Relaxed structures: Sm2O3

Films of Sm2O3 with (0001) faces were cut to different thicknesses. Each has the bulk's composition, and bare surfaces. The in-plane lattice was held at the bulk's, and all atoms relaxed.

Sm2O3 (P-3m1), spin-polarized, relaxed in PBEsol (our DFT code):
{"group": "P-3m1", "cell": {"a": 3.744, "c": 5.764}, "sites": [["O", "1a", 0, 0, 0], ["O", "2d", "1/3", "2/3", 0.6473], ["Sm", "2d", "1/3", "2/3", 0.2433]]}

Sm2O3 (P-3m1), spin-polarized, relaxed in r2SCAN (VASP):
{"group": "P-3m1", "cell": {"a": 3.791, "c": 5.806}, "sites": [["O", "1a", 0, 0, 0], ["O", "2d", "1/3", "2/3", 0.6505], ["Sm", "2d", "1/3", "2/3", 0.2433]]}

The (0001) surface of Sm2O3 (P-3m1), 5.8 Å film, spin-polarized, relaxed in PBEsol (our DFT code):
5
Lattice="3.7435 0 0 -1.8718 3.242 0 0 0 17.0654" pbc="T T F"
O 0 2.161 6.513
Sm 1.872 1.081 7.142
O 0 0 8.533
Sm 0 2.161 9.924
O 1.872 1.081 10.552

The (0001) surface of Sm2O3 (P-3m1), 5.8 Å film, spin-polarized, relaxed in r2SCAN (VASP):
5
Lattice="3.7911 0 0 -1.8956 3.2832 0 0 0 17.0654" pbc="T T F"
O 0 2.189 6.514
Sm 1.896 1.094 7.125
O 0 0 8.533
Sm 0 2.189 9.94
O 1.896 1.094 10.551

The (0001) surface of Sm2O3 (P-3m1), 11.5 Å film, spin-polarized, relaxed in PBEsol (our DFT code):
10
Lattice="3.7435 0 0 -1.8718 3.242 0 0 0 22.8291" pbc="T T F"
O 0 2.161 6.512
Sm 1.872 1.081 7.139
O 0 0 8.545
Sm 0 2.161 9.934
O 1.872 1.081 10.566
O 0 2.161 12.263
Sm 1.872 1.081 12.895
O 0 0 14.284
Sm 0 2.161 15.69
O 1.872 1.081 16.317

The (0001) surface of Sm2O3 (P-3m1), 17.3 Å film, spin-polarized, relaxed in PBEsol (our DFT code):
15
Lattice="3.7435 0 0 -1.8718 3.242 0 0 0 28.5927" pbc="T T F"
O 0 2.161 6.513
Sm 1.872 1.081 7.139
O 0 0 8.547
Sm 0 2.161 9.934
O 1.872 1.081 10.567
O 0 2.161 12.264
Sm 1.872 1.081 12.894
O 0 0 14.296
Sm 0 2.161 15.699
O 1.872 1.081 16.329
O 0 2.161 18.026
Sm 1.872 1.081 18.659
O 0 0 20.046
Sm 0 2.161 21.454
O 1.872 1.081 22.08
